BaRu2SiP (I4mm)

BaRu2SiP was derived from BaRu2AsP (I4mm) by replacing As by Si.

Method
r2SCAN: meta-GGA DFT (our DFT code), gave the structure
HSE06: hybrid DFT (our DFT code), relaxed for itself
PBEsol: plane-wave DFT (our DFT code), relaxed for itself
RPA@r2SCAN: random-phase approximation (VASP), at the r2SCAN geometry

Computing times, on virtual CPUs of a shared AMD EPYC server
Method | k-points | One run
r2SCAN (our DFT code) | 9×9×9 | 58 s on 1 CPU
PBEsol (our DFT code) | 9×9×9 | 34 s on 1 CPU
rSCAN (VASP) | 9×9×9 | not given
r2SCAN-L (VASP) | 9×9×9 | not given
HSE06 (our DFT code) | 7×7×7 | 50 s on 4 CPUs
RPA@r2SCAN (VASP) | n/a | not given
PBEsol+DMFT (w2dynamics) | 10×10×10 | not given
One run is the wall time to compute the 5-atom cell from scratch, at fixed geometry with those k-points, plus any analysis of its bands, orbitals and charges, which differs between methods. The RPA's time for a cell covers about twenty starts of its program, on the primitive cell and several k-meshes, which count as one run. DMFT's k-points and times are for primitive cells, which can have fewer atoms, and one run covers its bands and all the iterations of its loop.

The formation energy's elemental references include orthorhombic P. The RPA's numerical error is about 5 meV per atom in a crystal with a clear gap and 15 in one without, or at times three times that, so it doesn't resolve smaller differences. HSE06 tends to make a metal's bands too wide and its moments too large, so a GGA is often nearer to measurement. The density of states is a broadened average over interpolated bands, and can be 20% or more from the value at the Fermi level itself.

Structure
{"space_group": "I4mm (No. 107)", "abc_angstrom": [4.156, 4.156, 11.681], "angles": [90, 90, 90], "sites": [["P", "2a", 0, 0, 0.3407], ["Si", "2a", 0, 0, 0.6614], ["Ru", "4b", 0, 0.5, 0.2544], ["Ba", "2a", 0, 0, 0.9978]]}

Properties
Property | Method and value
Formation energy (eV/atom) | r2SCAN gives −0.882, HSE06 gives −0.929, PBEsol gives −0.807, RPA@r2SCAN gives −0.747
Volume per atom (Å³) | r2SCAN gives 20.18, HSE06 gives 19.82, PBEsol gives 19.28
Bulk modulus (GPa) | r2SCAN gives 81, HSE06 gives 81, PBEsol gives 82
Density of states at E_F (states/eV per atom) | r2SCAN gives 0.41, HSE06 gives 0.32, PBEsol gives 0.40
Shear modulus (GPa) | r2SCAN gives 54, HSE06 gives 63, PBEsol gives 58
Debye temperature from elasticity (K) | r2SCAN gives 347, HSE06 gives 372, PBEsol gives 358

It has no band gap in r2SCAN. It has none in HSE06 either. Dynamical mean-field theory (PBEsol+DMFT in w2dynamics; U = 4.7 eV and J = 0.62 eV on Ru d; a static U of 2 eV on P p) describes the paramagnet at 600 K. Such results depend on U and J, and some true Mott insulators stay metals. The paramagnet is a Fermi liquid. It has a mass enhancement of 1.1 and no large unscreened d moment.

Stability
At 0 K, PBEsol finds no imaginary vibration at the zone centre.